Crystal record: Gd2AlGe3 (Pnma)

The starting structure is that of Sm2AlGe3 (Pnma), with Sm replaced by Gd.

Method
VASP relaxed the atoms and the lattice in PBE+U, with PBE PAW potentials (Al, Ge_d, Gd), a 520 eV cutoff, Gaussian smearing of 0.1 eV, U = 6 eV on Gd f and 4×6×2 k-points along the computed cell's own vectors. The spins are collinear and spin–orbit coupling is left out, so no moment has an orbital part. An atom's moment is the part within a sphere round it, so the atoms' moments needn't add up to the cell's. In a test, a search of spin orders like the one below ended with antiparallel spins for three in four known antiferromagnets, and with parallel ones for seven in eight ferromagnets.

Computing times, on virtual CPUs of a shared server
Method | k-points | Work | Runs | Total CPU time
PBE+U (VASP) | 4×6×2 | 1 cell of 24 atoms, relaxed | 4 | 44 h
A total includes any relaxation, mostly from another method's geometry, and further runs for band edges, spin states, other properties or references, whose cells and meshes can differ.

The PBE+U formation energy is against the pure elements, each relaxed by the same method, and has no fitted corrections. In a test on known compounds, such values lay typically 0.05 eV per atom from measured enthalpies, and over 0.18 in one case of ten. It doesn't show whether the crystal is stable against other compounds.

Structure
The crystal is orthorhombic, Pnma (No. 62), with a = 6.863 Å, b = 4.239 Å, c = 17.995 Å. These and the sites are of the conventional cell, and the computed one has 24 atoms.

Element | Site | Position | Spin moment in PBE+U (μB)
Al | 4c | 0.0435, 3/4, 0.0650 | −0.01
Ge | 4c | 0.2433, 1/4, 0.0363 | −0.03
Ge | 4c | 0.0340, 1/4, 0.6733 | −0.02
Ge | 4c | 0.1516, 1/4, 0.8115 | −0.02
Gd | 4c | 0.1651, 1/4, 0.2040 | 6.93
Gd | 4c | 0.1680, 1/4, 0.4170 | 6.95

Results
Property | Method and value
Net spin moment of the 24-atom cell | PBE+U gives 58.15 μB
Formation energy | PBE+U gives −0.628 eV/atom
Volume | PBE+U gives 21.82 Å³ per atom

In PBE+U the state given has parallel spins, and no gap or one of under 0.1 eV. Its spins started with sizes of 7 μB on Gd. The crystal was first relaxed from a start with parallel spins, and two other patterns of signs were then tried at that geometry. The first state is the one given. The nearest other had antiparallel spins that cancel, and lay 5 meV per atom of Gd above it. So small a difference leaves the true order open. The relaxation kept the symmetry of the atoms and their starting spins. Any distortions of under 0.02 Å were then averaged out.

Experiment
The measured lattice constant b is 4.2282 Å (Pukas, 2014), while PBE+U gives 4.239 Å. The measured lattice constant a is 6.8031 Å (Pukas, 2014), while PBE+U gives 6.863 Å. The measured lattice constant c is 17.8165 Å (Pukas, 2014), while PBE+U gives 17.995 Å.